Relaxed structures: Fe2Pt2PdNi2

A uniaxial stress strained Fe2Pt2PdNi2 along [001]. Positive strain is tensile. Indices refer to the conventional cell of the ordered crystal (C2/m). The atoms and the rest of the lattice relaxed, so that the only stress is the imposed one.

Fe2Pt2PdNi2 (C2/m), spin-polarized, relaxed in PBEsol (VASP):
{"group": "C2/m", "cell": {"a": 8.187, "b": 3.735, "c": 5.911, "beta": 98.91}, "sites": [["Fe", "4i", 0.1419, 0, 0.4267], ["Ni", "4i", 0.2105, 0.5, 0.1504], ["Pd", "2a", 0, 0, 0], ["Pt", "4i", 0.081, 0.5, 0.713]]}

Fe2Pt2PdNi2 (C2/m), -0.5% uniaxial strain along [001], spin-polarized, relaxed in PBEsol (VASP):
{"group": "C2/m", "cell": {"a": 8.196, "b": 3.744, "c": 5.881, "beta": 98.77}, "sites": [["Fe", "4i", 0.1417, 0, 0.4269], ["Ni", "4i", 0.2105, 0.5, 0.1508], ["Pd", "2a", 0, 0, 0], ["Pt", "4i", 0.0813, 0.5, 0.7132]]}

Fe2Pt2PdNi2 (C2/m), +0.5% uniaxial strain along [001], spin-polarized, relaxed in PBEsol (VASP):
{"group": "C2/m", "cell": {"a": 8.18, "b": 3.726, "c": 5.94, "beta": 99.04}, "sites": [["Fe", "4i", 0.1421, 0, 0.4266], ["Ni", "4i", 0.2105, 0.5, 0.15], ["Pd", "2a", 0, 0, 0], ["Pt", "4i", 0.0807, 0.5, 0.7129]]}

Fe2Pt2PdNi2 (C2/m), +1% uniaxial strain along [001], spin-polarized, relaxed in PBEsol (VASP):
{"group": "C2/m", "cell": {"a": 8.173, "b": 3.717, "c": 5.97, "beta": 99.16}, "sites": [["Fe", "4i", 0.1423, 0, 0.4264], ["Ni", "4i", 0.2105, 0.5, 0.1496], ["Pd", "2a", 0, 0, 0], ["Pt", "4i", 0.0803, 0.5, 0.7128]]}

Fe2Pt2PdNi2 (C2/m), +1% uniaxial strain along [001], other dimensions held, spin-polarized, relaxed in PBEsol (VASP):
{"group": "C2/m", "cell": {"a": 8.189, "b": 3.735, "c": 5.97, "beta": 98.99}, "sites": [["Fe", "4i", 0.142, 0, 0.4264], ["Ni", "4i", 0.2105, 0.5, 0.1499], ["Pd", "2a", 0, 0, 0], ["Pt", "4i", 0.0805, 0.5, 0.7127]]}
